Relaxed structures: LiZrRhPb

In LiZrRhPb, every Zr atom was replaced by Ti or Hf. Each began in the structure of LiZrRhPb, and the atoms and the lattice relaxed within its symmetry.

LiZrRhPb (F-43m), relaxed in HSE06 (our DFT code):
{"group": "F-43m", "cell": {"a": 6.493}, "sites": [["Li", "4a", 0, 0, 0], ["Pb", "4d", 0.25, 0.25, 0.75], ["Rh", "4b", 0, 0, 0.5], ["Zr", "4c", 0.25, 0.25, 0.25]]}

LiZrRhPb (F-43m), relaxed in PBEsol (ABINIT):
{"group": "F-43m", "cell": {"a": 6.484}, "sites": [["Li", "4a", 0, 0, 0], ["Pb", "4d", 0.25, 0.25, 0.75], ["Rh", "4b", 0, 0, 0.5], ["Zr", "4c", 0.25, 0.25, 0.25]]}

LiZrRhPb (F-43m), relaxed in rVV10 (our DFT code):
{"group": "F-43m", "cell": {"a": 6.611}, "sites": [["Li", "4a", 0, 0, 0], ["Pb", "4d", 0.25, 0.25, 0.75], ["Rh", "4b", 0, 0, 0.5], ["Zr", "4c", 0.25, 0.25, 0.25]]}

LiZrRhPb (F-43m), relaxed in revTPSS (VASP):
{"group": "F-43m", "cell": {"a": 6.492}, "sites": [["Li", "4a", 0, 0, 0], ["Pb", "4d", 0.25, 0.25, 0.75], ["Rh", "4b", 0, 0, 0.5], ["Zr", "4c", 0.25, 0.25, 0.25]]}

LiZrRhPb (F-43m), relaxed in optB88-vdW (CP2K):
{"group": "F-43m", "cell": {"a": 6.613}, "sites": [["Li", "4a", 0, 0, 0], ["Pb", "4d", 0.25, 0.25, 0.75], ["Rh", "4b", 0, 0, 0.5], ["Zr", "4c", 0.25, 0.25, 0.25]]}

LiTiRhPb (F-43m), relaxed in HSE06 (our DFT code):
{"group": "F-43m", "cell": {"a": 6.323}, "sites": [["Li", "4a", 0, 0, 0], ["Pb", "4d", 0.25, 0.25, 0.75], ["Rh", "4b", 0, 0, 0.5], ["Ti", "4c", 0.25, 0.25, 0.25]]}

LiTiRhPb (F-43m), relaxed in PBEsol (ABINIT):
{"group": "F-43m", "cell": {"a": 6.323}, "sites": [["Li", "4a", 0, 0, 0], ["Pb", "4d", 0.25, 0.25, 0.75], ["Rh", "4b", 0, 0, 0.5], ["Ti", "4c", 0.25, 0.25, 0.25]]}

LiTiRhPb (F-43m), relaxed in rVV10 (our DFT code):
{"group": "F-43m", "cell": {"a": 6.444}, "sites": [["Li", "4a", 0, 0, 0], ["Pb", "4d", 0.25, 0.25, 0.75], ["Rh", "4b", 0, 0, 0.5], ["Ti", "4c", 0.25, 0.25, 0.25]]}

LiTiRhPb (F-43m), relaxed in revTPSS (VASP):
{"group": "F-43m", "cell": {"a": 6.321}, "sites": [["Li", "4a", 0, 0, 0], ["Pb", "4d", 0.25, 0.25, 0.75], ["Rh", "4b", 0, 0, 0.5], ["Ti", "4c", 0.25, 0.25, 0.25]]}

LiTiRhPb (F-43m), relaxed in optB88-vdW (CP2K):
{"group": "F-43m", "cell": {"a": 6.448}, "sites": [["Li", "4a", 0, 0, 0], ["Pb", "4d", 0.25, 0.25, 0.75], ["Rh", "4b", 0, 0, 0.5], ["Ti", "4c", 0.25, 0.25, 0.25]]}

LiHfRhPb (F-43m), relaxed in HSE06 (our DFT code):
{"group": "F-43m", "cell": {"a": 6.474}, "sites": [["Hf", "4c", 0.25, 0.25, 0.25], ["Li", "4a", 0, 0, 0], ["Pb", "4d", 0.25, 0.25, 0.75], ["Rh", "4b", 0, 0, 0.5]]}

LiHfRhPb (F-43m), relaxed in PBEsol (ABINIT):
{"group": "F-43m", "cell": {"a": 6.46}, "sites": [["Hf", "4c", 0.25, 0.25, 0.25], ["Li", "4a", 0, 0, 0], ["Pb", "4d", 0.25, 0.25, 0.75], ["Rh", "4b", 0, 0, 0.5]]}

LiHfRhPb (F-43m), relaxed in rVV10 (our DFT code):
{"group": "F-43m", "cell": {"a": 6.584}, "sites": [["Hf", "4c", 0.25, 0.25, 0.25], ["Li", "4a", 0, 0, 0], ["Pb", "4d", 0.25, 0.25, 0.75], ["Rh", "4b", 0, 0, 0.5]]}

LiHfRhPb (F-43m), relaxed in revTPSS (VASP):
{"group": "F-43m", "cell": {"a": 6.455}, "sites": [["Hf", "4c", 0.25, 0.25, 0.25], ["Li", "4a", 0, 0, 0], ["Pb", "4d", 0.25, 0.25, 0.75], ["Rh", "4b", 0, 0, 0.5]]}

LiHfRhPb (F-43m), relaxed in optB88-vdW (CP2K):
{"group": "F-43m", "cell": {"a": 6.581}, "sites": [["Hf", "4c", 0.25, 0.25, 0.25], ["Li", "4a", 0, 0, 0], ["Pb", "4d", 0.25, 0.25, 0.75], ["Rh", "4b", 0, 0, 0.5]]}

LiTiRhPb (F-43m), held on the lattice of LiZrRhPb, relaxed in HSE06 (our DFT code):
{"group": "F-43m", "cell": {"a": 6.493}, "sites": [["Li", "4a", 0, 0, 0], ["Pb", "4d", 0.25, 0.25, 0.75], ["Rh", "4b", 0, 0, 0.5], ["Ti", "4c", 0.25, 0.25, 0.25]]}

LiTiRhPb (F-43m), held on the lattice of LiZrRhPb, relaxed in PBEsol (ABINIT):
{"group": "F-43m", "cell": {"a": 6.484}, "sites": [["Li", "4a", 0, 0, 0], ["Pb", "4d", 0.25, 0.25, 0.75], ["Rh", "4b", 0, 0, 0.5], ["Ti", "4c", 0.25, 0.25, 0.25]]}

LiTiRhPb (F-43m), held on the lattice of LiZrRhPb, relaxed in rVV10 (our DFT code):
{"group": "F-43m", "cell": {"a": 6.611}, "sites": [["Li", "4a", 0, 0, 0], ["Pb", "4d", 0.25, 0.25, 0.75], ["Rh", "4b", 0, 0, 0.5], ["Ti", "4c", 0.25, 0.25, 0.25]]}

LiTiRhPb (F-43m), held on the lattice of LiZrRhPb, relaxed in revTPSS (VASP):
{"group": "F-43m", "cell": {"a": 6.492}, "sites": [["Li", "4a", 0, 0, 0], ["Pb", "4d", 0.25, 0.25, 0.75], ["Rh", "4b", 0, 0, 0.5], ["Ti", "4c", 0.25, 0.25, 0.25]]}

LiTiRhPb (F-43m), held on the lattice of LiZrRhPb, relaxed in optB88-vdW (CP2K):
{"group": "F-43m", "cell": {"a": 6.613}, "sites": [["Li", "4a", 0, 0, 0], ["Pb", "4d", 0.25, 0.25, 0.75], ["Rh", "4b", 0, 0, 0.5], ["Ti", "4c", 0.25, 0.25, 0.25]]}
